Relaxed structures: TaV3O8

A uniaxial stress strained TaV3O8 along [010]. Positive strain is tensile. Indices refer to the conventional cell of the ordered crystal (Amm2). The atoms and the rest of the lattice relaxed, so that the only stress is the imposed one.

TaV3O8 (Amm2), -1% uniaxial strain along [010], spin-polarized, relaxed in PBEsol (VASP):
{"group": "Amm2", "cell": {"a": 5.93, "b": 5.664, "c": 8.555}, "sites": [["O", "4c", 0.2221, 0, 0.228], ["O", "4c", 0.2594, 0, 0.776], ["O", "4d", 0, 0.2422, 0.9789], ["O", "4e", 0.5, 0.2243, 0.0171], ["Ta", "2b", 0.5, 0, 0.6464], ["V", "2a", 0, 0, 0.3501], ["V", "4c", 0.2351, 0, 0.0017]]}

TaV3O8 (Amm2), -0.5% uniaxial strain along [010], spin-polarized, relaxed in PBEsol (VASP):
{"group": "Amm2", "cell": {"a": 5.923, "b": 5.692, "c": 8.528}, "sites": [["O", "4c", 0.2222, 0, 0.2287], ["O", "4c", 0.2593, 0, 0.7753], ["O", "4d", 0, 0.2418, 0.9792], ["O", "4e", 0.5, 0.2239, 0.0169], ["Ta", "2b", 0.5, 0, 0.6451], ["V", "2a", 0, 0, 0.3512], ["V", "4c", 0.2351, 0, 0.0017]]}

TaV3O8 (Amm2), +0.5% uniaxial strain along [010], spin-polarized, relaxed in PBEsol (VASP):
{"group": "Amm2", "cell": {"a": 5.911, "b": 5.75, "c": 8.472}, "sites": [["O", "4c", 0.2225, 0, 0.2302], ["O", "4c", 0.2591, 0, 0.7737], ["O", "4d", 0, 0.2409, 0.9797], ["O", "4e", 0.5, 0.2229, 0.0165], ["Ta", "2b", 0.5, 0, 0.6426], ["V", "2a", 0, 0, 0.3535], ["V", "4c", 0.2352, 0, 0.0017]]}

TaV3O8 (Amm2), +1% uniaxial strain along [010], spin-polarized, relaxed in PBEsol (VASP):
{"group": "Amm2", "cell": {"a": 5.904, "b": 5.778, "c": 8.443}, "sites": [["O", "4c", 0.2227, 0, 0.231], ["O", "4c", 0.259, 0, 0.7729], ["O", "4d", 0, 0.2405, 0.98], ["O", "4e", 0.5, 0.2224, 0.0163], ["Ta", "2b", 0.5, 0, 0.6412], ["V", "2a", 0, 0, 0.3548], ["V", "4c", 0.2353, 0, 0.0017]]}

TaV3O8 (Amm2), +1% uniaxial strain along [010], other dimensions held, spin-polarized, relaxed in PBEsol (VASP):
{"group": "Amm2", "cell": {"a": 5.916, "b": 5.778, "c": 8.501}, "sites": [["O", "4c", 0.2213, 0, 0.2297], ["O", "4c", 0.2604, 0, 0.7742], ["O", "4d", 0, 0.2405, 0.9787], ["O", "4e", 0.5, 0.2227, 0.0178], ["Ta", "2b", 0.5, 0, 0.6426], ["V", "2a", 0, 0, 0.3535], ["V", "4c", 0.2353, 0, 0.0017]]}
